Relaxed structures: LiRuO3

Films of LiRuO3 were cut with (001) or (100) faces. Each has the bulk's composition, and bare surfaces. Indices refer to the conventional cell of the ordered crystal (Pnma). The in-plane lattice was held at the bulk's, and all atoms relaxed.

LiRuO3 (Pnma), relaxed in r2SCAN+D3(BJ)-ATM:
{"group": "Pnma", "cell": {"a": 5.165, "b": 7.254, "c": 4.977}, "sites": [["Li", "4c", 0.0431, 0.25, 0.4901], ["O", "4c", 0.0349, 0.75, 0.1313], ["O", "8d", 0.1823, 0.5649, 0.675], ["Ru", "4a", 0, 0, 0]]}

The (001) surface of LiRuO3 (Pnma), 10.0 Å film, relaxed in r2SCAN+D3(BJ)-ATM:
40
Lattice="5.1657 0 0 0 7.2542 0 0 0 22.2298" pbc="T T F"
O 0.673 0.671 6.04
O 0.673 2.956 6.04
O 0.423 5.441 6.918
Ru 0.119 0.002 7.483
Ru 0.119 3.625 7.483
Li 2.439 5.441 7.477
Li 3.041 1.814 7.591
O 3.463 3.896 7.926
O 3.463 6.985 7.926
O 4.859 1.814 8.144
O 1.029 4.082 9.016
O 1.029 6.799 9.016
O 2.29 1.814 9.26
Ru 2.701 0.033 9.891
Li 0.361 1.814 9.906
Ru 2.701 3.594 9.891
Li 5.146 5.441 10.107
O 3.174 5.441 10.293
O 4.395 0.439 10.7
O 4.395 3.188 10.7
O 1.812 0.439 11.53
O 1.812 3.188 11.53
O 0.592 5.441 11.936
Li 2.563 5.441 12.123
Ru 0.118 0.033 12.339
Li 2.944 1.814 12.324
Ru 0.118 3.594 12.339
O 4.872 1.814 12.969
O 3.612 4.082 13.214
O 3.612 6.799 13.214
O 2.276 1.814 14.085
O 0.88 3.896 14.304
O 0.88 6.985 14.304
Li 0.459 1.814 14.639
Ru 2.702 0.002 14.747
Ru 2.702 3.625 14.747
Li 5.022 5.441 14.752
O 3.006 5.441 15.312
O 3.255 0.671 16.19
O 3.255 2.956 16.19

The (100) surface of LiRuO3 (Pnma), 10.3 Å film, relaxed in r2SCAN:
40
Lattice="7.2701 0 0 0 4.9911 0 0 0 22.6335" pbc="T T F"
O 3.839 3.584 6.255
O 7.067 3.584 6.255
Li 5.453 4.864 6.796
Li 1.818 4.807 7.325
O 5.453 1.76 7.367
Ru 3.681 2.548 7.64
Ru 7.225 2.548 7.64
O 1.818 3.104 8.017
O 0.433 0.825 8.172
O 3.202 0.825 8.172
O 4.134 3.454 9.151
O 6.771 3.454 9.151
O 5.453 0.673 9.831
Ru 3.645 0.177 10.029
Ru 7.26 0.177 10.029
Li 1.818 2.744 9.956
O 1.818 4.558 10.34
Li 5.453 2.592 10.35
O 0.428 1.817 10.902
O 3.207 1.817 10.902
O 4.063 4.313 11.732
O 6.842 4.313 11.732
Li 1.818 0.096 12.283
O 5.453 2.063 12.294
Ru 0.01 2.672 12.605
Ru 3.625 2.672 12.605
Li 5.453 0.249 12.678
O 1.818 3.168 12.803
O 0.499 0.958 13.483
O 3.136 0.958 13.483
O 4.069 3.32 14.462
O 6.837 3.32 14.462
O 5.453 0.609 14.617
Ru 0.046 0.052 14.994
Ru 3.589 0.052 14.994
Li 5.453 2.312 15.309
O 1.818 4.255 15.267
Li 1.818 2.369 15.838
O 0.204 1.088 16.379
O 3.431 1.088 16.379

The (100) surface of LiRuO3 (Pnma), 10.3 Å film, relaxed in PBEsol:
40
Lattice="7.2493 0 0 0 4.9834 0 0 0 22.6335" pbc="T T F"
O 3.855 3.622 6.273
O 7.019 3.622 6.273
Li 5.437 4.85 6.712
Li 1.812 4.812 7.312
O 5.437 1.759 7.357
Ru 3.685 2.554 7.655
Ru 7.189 2.554 7.655
O 1.812 3.076 7.935
O 0.429 0.822 8.206
O 3.196 0.822 8.206
O 4.123 3.451 9.17
O 6.75 3.451 9.17
O 5.437 0.71 9.84
Li 1.812 2.703 9.933
Ru 3.644 0.167 10.024
Ru 7.23 0.167 10.024
O 1.812 4.518 10.306
Li 5.437 2.594 10.408
O 0.43 1.79 10.912
O 3.194 1.79 10.912
O 4.055 4.282 11.722
O 6.819 4.282 11.722
Li 1.812 0.103 12.226
O 5.437 2.026 12.328
Ru 0.02 2.659 12.609
Ru 3.605 2.659 12.609
Li 5.437 0.211 12.7
O 1.812 3.202 12.793
O 0.499 0.959 13.463
O 3.126 0.959 13.463
O 4.053 3.313 14.428
O 6.821 3.313 14.428
O 5.437 0.585 14.698
Ru 0.06 0.062 14.979
Ru 3.564 0.062 14.979
Li 5.437 2.321 15.321
O 1.812 4.251 15.276
Li 1.812 2.358 15.922
O 0.231 1.13 16.36
O 3.394 1.13 16.36

The (100) surface of LiRuO3 (Pnma), 10.3 Å film, relaxed in r2SCAN+D3(BJ)-ATM:
40
Lattice="7.2542 0 0 0 4.9766 0 0 0 22.6335" pbc="T T F"
O 3.821 3.582 6.265
O 7.06 3.582 6.265
Li 5.441 4.843 6.802
Li 1.814 4.784 7.312
O 5.441 1.75 7.362
Ru 3.673 2.538 7.647
Ru 7.208 2.538 7.647
O 1.814 3.093 8.03
O 0.436 0.816 8.173
O 3.191 0.816 8.173
O 4.131 3.445 9.155
O 6.75 3.445 9.155
O 5.441 0.688 9.83
Ru 3.638 0.176 10.028
Ru 7.243 0.176 10.028
Li 1.814 2.734 9.961
O 1.814 4.542 10.343
Li 5.441 2.592 10.362
O 0.431 1.813 10.904
O 3.196 1.813 10.904
O 4.058 4.301 11.729
O 6.823 4.301 11.729
Li 1.814 0.104 12.271
O 5.441 2.054 12.291
Ru 0.011 2.664 12.605
Ru 3.616 2.664 12.605
Li 5.441 0.246 12.672
O 1.814 3.176 12.804
O 0.504 0.957 13.479
O 3.123 0.957 13.479
O 4.063 3.304 14.46
O 6.818 3.304 14.46
O 5.441 0.605 14.603
Ru 0.046 0.05 14.987
Ru 3.581 0.05 14.987
Li 5.441 2.295 15.321
O 1.814 4.238 15.271
Li 1.814 2.355 15.832
O 0.194 1.094 16.369
O 3.433 1.094 16.369
